Tetragonal SrBaSi from first principles

SrBaSi was built from SrCaSi (P42/mmc) by replacing Ca by Ba.

The geometry is from r2SCAN (VASP, 520 eV cutoff) under symmetry constraints. Single-point runs followed with the hybrid HSE06 (VASP). Values from PBEsol (VASP) and the machine-learned potential SevenNet-0 follow a separate relaxation.

Computing times, on virtual CPUs of a shared Intel Xeon server
Method | k-points | One run
r2SCAN (VASP) | 7×7×5 | not given
r2SCAN (GPAW) | 7×7×5 | 4 min on 6 CPUs
PBEsol (VASP) | 7×7×5 | not given
rSCAN (Quantum ESPRESSO) | 7×7×5 | not given
TASK (GPAW) | 7×7×5 | 2.6 min on 4 CPUs
HSE06 (VASP) | 4×4×3 | not given
HSE12 (VASP) | 4×4×3 | not given
SevenNet-0 | n/a | under 1 s on 1 CPU
One run is the wall time to compute the 6-atom cell from scratch, at fixed geometry with those k-points, plus any analysis of its bands, orbitals and charges, which differs between methods.

The crystal is tetragonal, P42/mmc (No. 131), with a = 5.554 Å, c = 7.789 Å. Its sites are Si 2c (0, 1/2, 0); Ba 2f (1/2, 1/2, 1/4); Sr 2e (0, 0, 1/4).

At 0 K, r2SCAN finds no imaginary vibration at the zone centre.

Property | r2SCAN | HSE06 | PBEsol | SevenNet-0
Band gap (eV) | 0.00 | 0.24 | 0.00 | n/a
Formation energy (eV/atom) | −0.408 | n/a | −0.307 | −0.383
Volume per atom (Å³) | 40.05 | n/a | 38.13 | 40.00
Bulk modulus (GPa) | n/a | n/a | 25 | 24
Shear modulus (GPa) | n/a | n/a | 13 | 6
Debye temperature from elasticity (K) | n/a | n/a | 183 | 132
Highest TO phonon at Γ (cm⁻¹) | 212 | n/a | 208 | 179

It has no band gap in r2SCAN.